Relaxed structures from a DFT study of Li on Ca's site in CaF2 (Fm-3m)

They can include metastable forms and reference structures, such as a clean host or a free molecule. Learned potentials proposed many of the starting structures, and made any amorphous part.

A periodic cell (Ca19F40Li, charge -1), relaxed in r2SCAN:
60
Lattice="-2.7192 5.4383 8.1575 8.1575 5.4383 2.7192 -8.1575 5.4383 -2.7192" pbc="T T T"
F -6.738 6.863 -1.287
Ca -2.717 2.704 -0.006
Ca -5.469 5.439 -0.031
Ca -2.716 8.175 -0.006
F -1.376 4.077 1.339
F -1.375 6.8 1.339
F -1.382 9.537 1.343
F -4.09 4.074 1.353
F 1.335 4.096 1.357
F 4.051 4.078 1.372
F -6.81 6.791 1.397
F -4.09 6.805 1.354
F 1.335 6.78 1.357
F 4.053 6.799 1.372
F -4.097 9.523 1.364
F 1.423 9.451 1.434
Ca -0.009 2.685 2.69
Ca -2.731 5.439 2.702
Ca 2.69 5.439 2.721
Li 7.551 5.452 2.718
Ca -5.449 8.158 2.723
Ca -0.008 8.194 2.69
Ca -2.705 10.877 2.716
F -1.379 4.081 4.031
F -1.379 6.797 4.032
F -9.449 9.454 4.003
F 1.342 4.069 4.075
F -4.093 6.79 4.079
F 1.342 6.809 4.074
F 4.061 6.794 4.083
F 6.777 6.778 4.059
F -6.766 9.526 4.079
F -4.062 9.509 4.077
F -1.362 9.517 4.09
F 1.348 9.525 4.117
F -4.063 12.245 4.077
F -1.361 12.237 4.09
Ca 2.709 8.157 5.442
Ca -5.418 10.877 5.432
Ca -0.035 5.438 5.451
Ca -2.713 8.118 5.464
Ca -0.008 10.876 5.461
Ca -2.714 13.636 5.464
F -1.295 6.858 6.724
F -4.098 6.777 6.817
F 1.39 6.789 6.798
F -6.762 9.524 6.791
F -4.07 9.511 6.792
F -1.37 9.531 6.808
F 1.352 9.511 6.819
F 4.065 9.525 6.797
F -6.763 12.23 6.791
F -4.07 12.242 6.793
F -1.37 12.221 6.807
F 1.352 12.242 6.819
Ca -0.034 8.117 8.161
Ca -2.726 10.877 8.154
Ca 2.711 10.876 8.18
Ca -0.033 13.635 8.161
F 4.059 9.537 9.534

A periodic cell (Ca19F40Li, charge +1), relaxed in r2SCAN:
60
Lattice="-2.7192 5.4383 8.1575 8.1575 5.4383 2.7192 -8.1575 5.4383 -2.7192" pbc="T T T"
F -4.041 4.061 -1.329
F -4.274 6.826 -1.339
Ca -2.665 2.675 0.018
Ca -5.362 5.328 0.051
Ca -0.001 5.459 0.068
Ca -2.707 8.197 0.062
Li -0.249 10.418 0.069
F -6.802 6.771 1.105
F -4.054 6.755 1.347
F 1.374 3.939 1.384
F -4.058 4.026 1.407
F -1.371 4.104 1.371
F 1.367 6.801 1.387
F 4.069 6.793 1.359
F -4.068 9.524 1.369
F -1.341 9.505 1.38
F 1.375 9.611 1.382
F -1.337 6.806 1.623
Ca -2.759 5.398 2.741
Ca 2.742 5.445 2.727
Ca -5.399 8.131 2.682
Ca 0.073 8.248 2.724
Ca -2.675 10.919 2.706
Ca -0.098 2.764 2.757
F -4.001 6.858 4.033
F -4.125 9.621 4.041
F 1.398 4.013 4.067
F -1.345 4.157 4.085
F 1.346 6.759 4.086
F 4.095 6.79 4.097
F 6.899 6.802 4.113
F -9.431 9.476 4.061
F -6.712 9.478 4.129
F -1.365 9.527 4.077
F 1.391 9.509 4.136
F -4.1 12.27 4.148
F -1.374 12.288 4.14
F -1.316 6.852 4.626
Ca -2.895 8.372 5.427
Ca -0.004 10.896 5.428
Ca 0.161 5.262 5.463
Ca 2.728 8.129 5.474
Ca -5.476 10.937 5.491
Ca -2.728 13.633 5.526
F -1.463 6.724 6.483
F -4.112 6.944 6.712
F 1.382 12.248 6.72
F 1.274 6.805 6.819
F -1.359 9.468 6.814
F 4.086 9.526 6.839
F -4.101 9.645 6.842
F 1.404 9.571 6.799
F -1.37 12.191 6.841
F -4.128 12.282 6.917
F -1.625 6.605 8.111
Ca 0.125 8.315 8.146
Ca 2.795 10.936 8.187
Ca 0.004 13.604 8.175
F 1.416 9.552 9.534
F 4.117 9.574 9.587

A periodic cell (Ca19F40Li, atomic moments summing to 0.9 μB), relaxed in r2SCAN:
60
Lattice="-2.7192 5.4383 8.1575 8.1575 5.4383 2.7192 -8.1575 5.4383 -2.7192" pbc="T T T"
F -4.187 6.818 -1.339
Ca -2.671 2.675 0.006
Ca -5.38 5.342 0.01
Ca 0.002 5.454 0.016
Ca -2.702 8.194 0.03
Li -0.132 10.448 0.065
F 1.175 1.157 0.592
F -6.795 6.791 1.103
F 1.372 3.969 1.382
F -4.049 4.06 1.381
F -1.362 4.129 1.359
F 4.104 4.107 1.371
F -4.078 6.779 1.357
F -1.358 6.818 1.42
F 1.349 6.759 1.384
F -4.081 9.52 1.366
F -1.336 9.524 1.372
F 1.39 9.488 1.425
Ca -0.093 2.762 2.73
Ca 2.719 5.442 2.73
Ca -2.717 5.464 2.745
Ca -5.435 8.162 2.688
Ca 0.006 8.178 2.744
Ca -2.686 10.898 2.71
F -4.077 6.83 4.049
F -1.371 4.106 4.086
F 1.342 4.066 4.087
F 1.361 6.79 4.1
F 4.071 6.789 4.078
F -9.495 9.526 4.096
F -6.772 9.52 4.093
F -4.091 9.543 4.067
F -1.358 9.54 4.09
F 1.38 9.52 4.128
F -4.061 12.253 4.106
F -1.353 12.272 4.144
F -1.353 6.819 4.21
F 6.779 6.852 4.163
Ca -2.776 8.213 5.44
Ca -0.001 10.897 5.429
Ca 0.024 5.393 5.463
Ca 2.746 8.147 5.453
Ca -5.436 10.896 5.452
Ca -2.723 13.636 5.503
F -4.098 6.876 6.746
F 1.36 12.257 6.722
F 1.367 6.814 6.815
F -1.314 6.863 6.785
F -6.75 9.506 6.801
F -1.34 9.537 6.808
F 4.09 9.535 6.819
F -4.065 9.571 6.81
F 1.398 9.557 6.8
F -1.368 12.238 6.832
F -4.117 12.259 6.838
Ca 0.087 8.254 8.136
Ca 2.771 10.915 8.195
Ca -0.016 13.615 8.167
F 1.338 12.238 9.503
F 4.098 9.544 9.565

A periodic cell (Ca19F40Li, charge +2, atomic moments summing to 0.9 μB), relaxed in r2SCAN:
60
Lattice="-2.7192 5.4383 8.1575 8.1575 5.4383 2.7192 -8.1575 5.4383 -2.7192" pbc="T T T"
F -4.061 4.062 -1.322
F -4.275 6.828 -1.326
Ca -2.692 2.695 0.035
Ca -5.366 5.337 0.066
Ca -0.004 5.45 0.062
Ca -2.716 8.171 0.068
Li -0.196 10.407 0.111
F -6.808 6.768 1.129
F 1.382 3.941 1.38
F -4.057 4.033 1.423
F -1.367 4.095 1.389
F -4.054 6.749 1.377
F 1.377 6.801 1.374
F 4.085 6.797 1.362
F -4.066 9.511 1.371
F -1.345 9.501 1.378
F 1.35 9.624 1.362
F -1.339 6.797 1.603
Ca 2.748 5.433 2.728
Ca -5.414 8.126 2.687
Ca 0.068 8.227 2.722
Ca -2.709 10.907 2.707
Ca -0.076 2.77 2.763
Ca -2.751 5.398 2.764
F -4.145 9.61 4.046
F 1.403 4.017 4.066
F -1.341 4.132 4.112
F 1.344 6.755 4.074
F 4.095 6.79 4.093
F 6.909 6.785 4.1
F -4.02 6.857 4.071
F -9.456 9.487 4.084
F -6.738 9.47 4.128
F -1.377 9.515 4.062
F 1.384 9.494 4.117
F -4.103 12.26 4.14
F -1.382 12.273 4.11
F -1.337 6.837 4.604
Ca -2.89 8.382 5.426
Ca 0.006 10.889 5.416
Ca 0.17 5.277 5.452
Ca 2.728 8.124 5.471
Ca -5.491 10.94 5.49
Ca -2.74 13.613 5.51
F -1.477 6.717 6.462
F -4.108 6.922 6.747
F 1.374 12.239 6.734
F 1.27 6.805 6.815
F -1.362 9.473 6.803
F 1.407 9.569 6.785
F -1.369 12.203 6.82
F 4.084 9.523 6.857
F -4.121 9.626 6.851
F -4.129 12.273 6.904
F -1.612 6.609 8.082
Ca 0.13 8.316 8.14
Ca 2.774 10.924 8.178
Ca 0.015 13.593 8.179
F 1.434 9.546 9.53
F 4.127 9.568 9.6

A periodic cell (Ca19F40Li, charge -1), relaxed in r2SCAN:
60
Lattice="-2.7192 5.4383 8.1575 8.1575 5.4383 2.7192 -8.1575 5.4383 -2.7192" pbc="T T T"
F -6.797 6.771 -1.399
Ca -2.699 2.678 -0.031
Ca -5.437 5.435 -0.043
Ca -2.693 8.196 -0.031
F -4.082 4.069 1.314
F -1.361 4.088 1.326
F 1.338 4.068 1.34
F -6.794 6.791 1.332
F -4.082 6.806 1.312
F -1.364 6.782 1.325
F 1.336 6.804 1.341
F -4.114 9.523 1.332
F 1.358 9.54 1.32
F -1.416 9.467 1.393
Ca -0.02 2.681 2.673
Ca -2.727 5.437 2.673
Ca 2.688 5.44 2.702
Ca -5.44 8.158 2.692
Ca -0.021 8.191 2.674
Ca -2.691 10.873 2.679
F -1.371 4.078 4.037
F -4.082 6.789 4.011
F -1.372 6.795 4.038
F 1.333 4.07 4.055
F 1.332 6.802 4.056
F 4.046 6.787 4.056
F 6.745 6.84 4.109
F -9.504 9.521 4.062
F -6.788 9.52 4.051
F -4.071 9.508 4.053
F -1.352 9.518 4.094
F 1.361 9.524 4.052
F -4.07 12.245 4.054
F -1.353 12.233 4.091
Ca -0.035 5.437 5.428
Ca -2.726 8.12 5.439
Ca 2.714 8.154 5.407
Ca -5.419 10.874 5.41
Ca -0.001 10.876 5.427
Ca -2.72 13.631 5.444
Li -10.376 10.876 5.542
F -4.158 6.862 6.696
F 4.076 9.519 6.732
F -1.349 6.794 6.779
F 1.372 6.789 6.771
F -6.787 9.514 6.759
F -4.068 9.533 6.777
F -1.358 9.517 6.792
F 1.355 9.508 6.777
F -6.785 12.237 6.762
F -4.068 12.219 6.775
F -1.356 12.231 6.791
F 1.355 12.242 6.777
Ca -0.017 8.133 8.131
Ca -2.726 10.876 8.132
Ca -0.02 13.615 8.133
Ca 2.736 10.876 8.158
F 4.001 9.451 9.416
F 1.309 9.521 9.499
F 1.308 12.229 9.497

A periodic cell (Ca19F40Li, charge -1), relaxed in r2SCAN:
60
Lattice="-2.7192 5.4383 8.1575 8.1575 5.4383 2.7192 -8.1575 5.4383 -2.7192" pbc="T T T"
F -6.714 6.848 -1.298
Ca -2.668 2.687 0
Ca -5.433 5.437 -0.033
Ca -2.679 8.179 -0.006
F -1.337 4.096 1.347
F -1.342 6.805 1.344
F -1.334 9.529 1.336
F -4.054 4.067 1.351
F 1.37 4.092 1.359
F 4.085 4.082 1.373
F -6.772 6.791 1.394
F -4.056 6.802 1.352
F 1.369 6.782 1.359
F 4.087 6.8 1.368
F -4.062 9.517 1.363
F 1.44 9.465 1.42
Ca 0.025 2.68 2.69
Ca -2.7 5.436 2.703
Ca 2.72 5.44 2.723
Ca -5.417 8.157 2.723
Ca 0.025 8.193 2.693
Ca -2.659 10.879 2.701
F -1.35 6.792 4.042
F -1.342 4.074 4.057
F 1.373 4.072 4.081
F -4.061 6.791 4.075
F 1.364 6.804 4.079
F 4.08 6.786 4.079
F 6.783 6.828 4.111
F -9.497 9.515 4.068
F -6.766 9.518 4.076
F -4.042 9.509 4.076
F -1.331 9.512 4.088
F 1.384 9.525 4.114
F -4.031 12.242 4.075
F -1.323 12.231 4.109
Ca 2.741 8.152 5.439
Ca -5.391 10.873 5.433
Ca -0.011 5.441 5.459
Ca -2.685 8.122 5.463
Ca 0.027 10.874 5.46
Ca -2.684 13.622 5.458
F -1.286 6.845 6.744
F -4.052 6.769 6.805
F 1.414 6.784 6.798
F -6.732 9.518 6.791
F -4.038 9.506 6.796
F -1.335 9.534 6.807
F 1.385 9.506 6.819
F 4.1 9.521 6.792
F -6.732 12.233 6.79
F -4.037 12.233 6.793
F -1.331 12.241 6.81
F 1.384 12.24 6.82
Ca -0.003 8.117 8.165
Ca -2.692 10.878 8.156
Ca 2.748 10.874 8.182
Ca -0.006 13.637 8.168
F 4.093 9.515 9.512
Li 5.174 10.741 10.712

A periodic cell (Ca38F78Li, charge -1), relaxed in r2SCAN:
117
Lattice="-8.1575 5.4383 8.1575 -8.1575 -8.1575 5.4383 8.1575 5.4383 8.1575" pbc="T T T"
F -1.372 -1.34 1.343
Ca -2.695 0.001 2.701
F -4.082 -4.083 4.079
F -4.079 -1.357 4.081
F -1.363 -1.36 4.081
F -4.073 1.359 4.073
F -1.362 1.356 4.087
F 1.355 1.351 4.115
Ca -5.471 -5.48 5.442
Ca -2.725 -2.724 5.432
Ca -5.438 0.01 5.442
Ca 0 -0.002 5.442
Ca -2.719 2.722 5.44
Ca 2.722 2.709 5.436
F -6.726 4.011 6.728
F -4.08 -4.08 6.8
F -6.805 -4.05 6.796
F -6.799 -1.36 6.801
F -4.079 -1.359 6.797
F -1.367 -1.359 6.8
F -6.804 1.33 6.8
F -4.08 1.361 6.799
F -1.358 1.359 6.805
F 1.361 1.357 6.819
F -4.036 4.082 6.801
F -1.337 4.072 6.802
F 1.364 4.074 6.801
F 4.066 4.077 6.803
F -6.731 -6.733 6.87
Ca -8.15 -5.482 8.119
Ca -5.437 -2.73 8.155
Ca -8.158 -0.002 8.157
Ca -2.725 0.005 8.166
Ca 0.005 2.709 8.173
Ca -5.471 2.76 8.158
Ca -2.705 5.438 8.158
Ca 2.721 5.439 8.16
F -9.512 -4.087 9.512
F -6.797 -4.094 9.515
F -4.074 -4.078 9.524
F -9.517 -1.367 9.519
F -6.795 -1.378 9.516
F -4.08 -1.362 9.519
F -1.365 -1.359 9.517
F -6.805 1.322 9.513
F -9.518 1.356 9.514
F -4.08 1.363 9.517
F -1.357 1.353 9.527
F 1.363 1.355 9.532
F -4.038 4.081 9.515
F -1.336 4.08 9.524
F 1.362 4.082 9.524
F 4.07 4.082 9.519
F -6.727 4.007 9.584
Ca -8.15 2.76 10.833
Ca -5.47 5.436 10.835
Ca -8.153 -2.733 10.868
Ca -2.699 -2.72 10.9
Ca -10.877 -0.001 10.88
Ca -5.437 0.004 10.87
Ca 0.009 -0.041 10.921
Ca -2.72 2.719 10.875
Ca 2.72 2.716 10.886
Ca 0.004 5.452 10.888
F -12.198 -1.364 12.242
F -9.494 -1.361 12.23
F -6.795 -1.363 12.234
F -4.089 -1.36 12.236
F -9.516 1.365 12.23
F -6.796 1.365 12.222
F -4.076 1.353 12.239
F -1.36 1.364 12.239
F 1.352 1.396 12.245
F -4.078 4.078 12.234
F -1.36 4.085 12.239
F 1.361 4.097 12.238
F -4.081 6.797 12.234
F -1.356 6.807 12.242
F 1.36 6.813 12.244
F -1.37 -1.379 12.259
F -6.806 4.081 12.267
Li -0.561 -2.709 13.596
Ca -8.154 0.011 13.582
Ca -2.697 -0.02 13.596
Ca -5.436 2.723 13.586
Ca -0.001 2.721 13.599
Ca -2.724 5.445 13.591
Ca 0.009 8.202 13.637
F -1.37 -1.377 14.936
F -9.516 1.361 14.948
F -6.798 1.361 14.939
F -12.194 -1.363 14.952
F -9.496 -1.353 14.956
F -6.795 -1.354 14.953
F -4.089 -1.358 14.957
F -4.077 1.36 14.953
F -1.365 1.361 14.959
F -6.795 4.078 14.956
F -4.079 4.078 14.958
F -1.364 4.079 14.956
F -4.076 6.797 14.959
F -1.364 6.796 14.957
F -1.37 9.536 14.973
Ca -10.878 -0.001 16.316
Ca -5.438 0.008 16.32
Ca -8.16 2.722 16.314
Ca -2.723 2.712 16.323
Ca -5.436 5.435 16.327
Ca -2.696 8.179 16.316
F -6.804 1.368 17.636
F -6.806 4.077 17.647
F -9.521 1.363 17.672
F -4.083 1.359 17.68
F -4.078 4.08 17.677
F -4.075 6.805 17.677
Ca -5.471 2.72 19.075
F -6.727 4.149 20.328

A periodic cell (Ca38F78Li, charge +1), relaxed in r2SCAN:
117
Lattice="-8.1575 5.4383 8.1575 -8.1575 -8.1575 5.4383 8.1575 5.4383 8.1575" pbc="T T T"
F -1.37 -1.392 1.369
Ca -2.674 0.002 2.689
F 1.358 1.368 3.846
F -4.051 -4.042 4.041
F -4.073 -1.359 4.061
F -1.332 -1.333 4.079
F -4.063 1.338 4.074
F -1.348 1.369 4.117
F -7.078 -7.01 5.363
Ca -5.31 -5.295 5.398
Ca -2.694 -2.677 5.419
Ca -5.438 -0.003 5.431
Ca 2.731 2.743 5.404
Ca 0.006 0.001 5.451
Ca -2.702 2.678 5.462
F 1.383 1.367 6.714
F -9.385 -6.798 6.822
F -6.78 -4.262 6.801
F -4.054 -4.042 6.785
F -6.793 -1.424 6.804
F -4.08 -1.355 6.79
F -1.349 -1.36 6.776
F -6.793 1.333 6.808
F -4.096 1.363 6.802
F -1.339 1.351 6.808
F -4.009 4.041 6.835
F -6.728 4.057 6.776
F -1.352 4.094 6.803
F 1.369 4.085 6.782
F 4.086 4.087 6.781
Ca -2.749 0.011 8.14
Ca -0.002 2.754 8.131
Ca -8.26 -5.371 8.215
Ca -5.427 -2.709 8.18
Ca -8.149 0.009 8.165
Ca -5.473 2.747 8.178
Ca -2.73 5.443 8.175
F -1.308 -1.313 9.449
F -9.54 -4.051 9.545
F -6.821 -4.058 9.518
F -4.077 -4.069 9.505
F -9.53 -1.354 9.518
F -4.058 -1.352 9.525
F -6.79 -1.337 9.521
F 1.323 1.337 9.464
F -9.515 1.35 9.518
F -6.81 1.406 9.53
F -4.101 1.378 9.525
F -1.432 1.442 9.482
F -4.084 4.098 9.539
F -1.364 4.111 9.518
F 1.347 4.078 9.513
F 4.071 4.087 9.502
F -6.827 4.218 9.561
Ca -0.199 0.171 10.841
Ca 2.715 2.745 10.846
Ca -8.164 -2.693 10.888
Ca -2.68 -2.689 10.917
Ca -10.871 0.006 10.853
Ca -5.435 0.017 10.893
Ca -8.158 2.747 10.88
Ca -2.747 2.755 10.888
Ca -0.008 5.456 10.885
Ca -5.391 5.342 10.962
F -1.414 -1.229 12.144
F -12.326 -1.367 12.238
F -4.103 -1.353 12.248
F -9.567 -1.35 12.241
F -6.827 -1.347 12.242
F 1.351 1.293 12.217
F -9.522 1.368 12.235
F -6.799 1.374 12.247
F -1.352 4.113 12.244
F 1.361 4.058 12.231
F -4.072 6.779 12.245
F -1.35 6.831 12.242
F 1.362 6.814 12.245
F -4.076 1.36 12.258
F -1.391 1.459 12.26
F -4.063 4.061 12.282
F -6.772 4.074 12.35
Ca -5.438 -2.712 13.586
Ca -8.175 0.006 13.589
Ca -2.681 -0.028 13.606
Ca -5.427 2.686 13.649
Ca -0.001 2.73 13.604
Ca -2.686 5.459 13.611
Ca 0.018 8.196 13.63
F -4.067 6.822 14.948
F -6.814 -1.362 14.951
F -4.047 -1.364 14.955
F -12.445 -1.336 14.971
F -9.591 -1.345 14.962
F -6.817 1.349 14.957
F -9.535 1.355 14.958
F -4.071 1.354 14.974
F -1.358 1.391 14.969
F -4.076 4.103 14.962
F -1.346 4.09 14.961
F -1.345 6.815 14.963
F -1.314 9.559 14.998
F -6.792 4.083 15.173
Ca -10.892 0.005 16.339
Ca -5.43 -0.033 16.299
Ca -8.214 2.668 16.304
Ca -2.722 2.736 16.304
Ca -5.381 5.505 16.297
Ca -2.695 8.188 16.305
Li -0.258 10.382 16.399
F -6.766 1.407 17.636
F -4.028 1.291 17.658
F -9.523 1.37 17.693
F -4.121 4.05 17.663
F -4.08 6.808 17.672
F -6.777 4.107 18.177
Ca -5.292 2.525 19.023
F -6.91 3.993 20.079

A periodic cell (Ca38F78Li, atomic moments summing to 0.9 μB), relaxed in r2SCAN:
117
Lattice="-8.1575 5.4383 8.1575 -8.1575 -8.1575 5.4383 8.1575 5.4383 8.1575" pbc="T T T"
F -1.331 -1.371 1.344
Ca -2.682 -0.005 2.682
F 1.364 1.349 3.843
F -4.049 -4.061 4.052
F -4.065 -1.364 4.072
F -1.337 -1.357 4.067
F -4.059 1.347 4.073
F -1.345 1.359 4.127
Ca -5.354 -5.364 5.395
Ca -2.691 -2.701 5.426
Ca -5.428 -0.009 5.43
Ca 0.006 -0.013 5.431
Ca 2.731 2.714 5.414
Ca -2.72 2.699 5.454
F -6.985 -7.009 6.034
F 1.367 1.352 6.721
F -6.773 -4.2 6.805
F -4.054 -4.066 6.787
F -6.786 -1.416 6.798
F -4.072 -1.368 6.794
F -1.346 -1.361 6.784
F -6.791 1.328 6.797
F -1.35 1.348 6.812
F -4.085 1.353 6.801
F -6.788 4.067 6.811
F -4.06 4.068 6.812
F -1.358 4.076 6.799
F 1.365 4.065 6.786
F 4.074 4.064 6.781
Ca 0 2.718 8.143
Ca 2.723 5.431 8.148
Ca -8.249 -5.405 8.162
Ca -5.427 -2.731 8.171
Ca -8.146 -0.01 8.157
Ca -2.728 -0.005 8.157
Ca -5.467 2.73 8.164
Li -8.281 4.98 8.185
Ca -2.719 5.432 8.156
F -9.533 -4.077 9.521
F -6.817 -4.095 9.516
F -4.076 -4.093 9.507
F -9.513 -1.372 9.515
F -6.789 -1.377 9.517
F -4.069 -1.375 9.52
F -1.35 -1.357 9.48
F -9.509 1.344 9.511
F -6.797 1.341 9.52
F -4.079 1.36 9.518
F -1.366 1.363 9.517
F 1.353 1.355 9.485
F -4.048 4.069 9.517
F -1.349 4.079 9.513
F 1.358 4.075 9.51
F 4.086 4.072 9.502
F -6.774 4.067 9.569
Ca -8.157 -2.722 10.883
Ca -2.675 -2.716 10.918
Ca -10.859 -0.002 10.857
Ca -5.426 -0.006 10.881
Ca -0.063 0.014 10.88
Ca -8.149 2.726 10.857
Ca -2.71 2.705 10.882
Ca 2.731 2.733 10.852
Ca -5.396 5.336 10.887
Ca -0.002 5.441 10.881
F -12.235 -1.359 12.232
F -9.522 -1.363 12.236
F -6.81 -1.365 12.237
F -4.095 -1.374 12.237
F -1.387 -1.307 12.184
F -4.064 1.343 12.245
F -9.51 1.358 12.236
F -6.789 1.357 12.239
F -1.346 1.39 12.243
F 1.378 1.358 12.218
F -4.061 4.053 12.244
F -1.352 4.085 12.238
F 1.368 4.072 12.228
F -4.081 6.766 12.236
F -1.357 6.805 12.239
F 1.363 6.793 12.242
F -6.776 4.067 12.291
Ca -8.16 0.001 13.594
Ca -2.679 -0.048 13.597
Ca -5.421 2.687 13.617
Ca 0.008 2.716 13.59
Ca -2.703 5.436 13.606
Ca 0.01 8.179 13.624
F -12.346 -1.35 14.969
F -9.563 -1.36 14.956
F -6.818 -1.367 14.951
F -4.097 -1.377 14.951
F -1.379 -1.312 15.033
F -6.795 1.349 14.96
F -4.063 1.343 14.967
F -9.51 1.359 14.96
F -1.353 1.396 14.951
F -6.79 4.071 15.009
F -4.075 4.075 14.96
F -1.347 4.08 14.955
F -4.077 6.792 14.952
F -1.352 6.787 14.958
F -1.339 9.512 14.976
Ca -10.872 0 16.329
Ca -5.429 -0.023 16.311
Ca -8.154 2.709 16.331
Ca -2.726 2.719 16.312
Ca -5.429 5.436 16.321
Ca -2.693 8.174 16.307
F -4.074 1.339 17.686
F -9.515 1.358 17.68
F -6.784 1.352 17.664
F -4.081 4.062 17.678
F -4.077 6.79 17.669
F -6.788 4.079 17.786
Ca -5.421 2.646 19.048
F -6.759 4.113 20.403

A periodic cell (Ca38F78Li, charge -1), relaxed in r2SCAN:
117
Lattice="-8.1575 5.4383 8.1575 -8.1575 -8.1575 5.4383 8.1575 5.4383 8.1575" pbc="T T T"
F -1.412 -1.417 1.413
Ca -2.683 -0.002 2.677
F -4.084 -4.087 4.078
F -4.079 -1.36 4.077
F -1.353 -1.359 4.103
F -4.073 1.358 4.073
F -1.354 1.351 4.113
F 1.363 1.355 4.082
Ca -5.465 -5.463 5.437
Ca -2.724 -2.717 5.428
Ca -5.435 0.006 5.433
Ca 0.001 -0.004 5.44
Ca -2.722 2.712 5.436
Ca 2.721 2.72 5.441
F -6.794 -6.823 6.784
F -6.795 -4.082 6.799
F -4.083 -4.08 6.795
F -6.795 -1.365 6.8
F -4.08 -1.36 6.796
F -1.363 -1.359 6.796
F -6.794 1.351 6.798
F -4.082 1.359 6.802
F -1.36 1.357 6.814
F 1.357 1.358 6.806
F -6.785 4.082 6.811
F -4.066 4.077 6.801
F -1.362 4.072 6.804
F 1.339 4.072 6.8
F 4.036 4.082 6.804
Ca -8.167 -5.481 8.121
Ca -5.434 -2.727 8.163
Ca -8.158 -0.004 8.156
Ca -2.723 -0.003 8.169
Ca -5.465 2.742 8.157
Ca -0.004 2.708 8.173
Ca -2.723 5.437 8.158
Ca 2.706 5.438 8.159
Li -7.676 5.438 8.261
F -9.518 -4.094 9.513
F -6.804 -4.089 9.514
F -4.078 -4.079 9.52
F -9.52 -1.379 9.518
F -6.799 -1.367 9.516
F -4.082 -1.359 9.52
F -1.354 -1.362 9.486
F -9.511 1.325 9.512
F -6.799 1.356 9.517
F -4.084 1.366 9.515
F -1.363 1.354 9.532
F 1.358 1.354 9.525
F -6.793 4.101 9.5
F -4.072 4.079 9.521
F -1.362 4.082 9.522
F 1.339 4.08 9.525
F 4.047 4.082 9.513
Ca -8.168 2.756 10.836
Ca -8.162 -2.733 10.869
Ca -2.688 -2.718 10.918
Ca -10.88 0 10.869
Ca -5.438 -0.001 10.879
Ca -0.008 -0.042 10.922
Ca -2.721 2.714 10.885
Ca 2.719 2.719 10.875
Ca -5.457 5.438 10.858
Ca -0.004 5.452 10.887
F -12.226 -1.363 12.239
F -9.519 -1.364 12.232
F -6.822 -1.362 12.232
F -4.121 -1.363 12.24
F -1.433 -1.289 12.17
F -9.522 1.362 12.224
F -6.801 1.364 12.227
F -4.077 1.355 12.239
F -1.354 1.397 12.243
F 1.36 1.368 12.241
F -6.794 4.077 12.238
F -4.078 4.081 12.236
F -1.363 4.096 12.24
F 1.359 4.087 12.237
F -4.084 6.795 12.233
F -1.362 6.811 12.24
F 1.355 6.806 12.243
Ca -8.163 0.008 13.583
Ca -2.685 -0.042 13.597
Ca -5.433 2.713 13.59
Ca 0 2.719 13.598
Ca -2.72 5.448 13.602
Ca -0.007 8.201 13.637
F -9.52 1.361 14.935
F -6.801 1.359 14.948
F -1.431 9.45 14.882
F -12.227 -1.359 14.954
F -9.522 -1.356 14.954
F -6.818 -1.353 14.953
F -4.114 -1.363 14.955
F -1.409 -1.309 15.009
F -4.078 1.358 14.956
F -1.356 1.383 14.957
F -6.792 4.078 14.953
F -4.08 4.077 14.958
F -1.36 4.075 14.956
F -4.078 6.799 14.955
F -1.353 6.766 14.961
Ca -10.88 0.008 16.319
Ca -5.439 -0.002 16.316
Ca -8.159 2.72 16.312
Ca -2.723 2.708 16.316
Ca -5.434 5.442 16.324
Ca -2.685 8.198 16.312
F -9.514 1.367 17.638
F -6.798 1.363 17.665
F -4.087 1.359 17.684
F -6.798 4.078 17.671
F -4.081 4.074 17.676
F -4.076 6.802 17.676
Ca -5.471 2.717 19.063
F -6.785 4.071 20.406
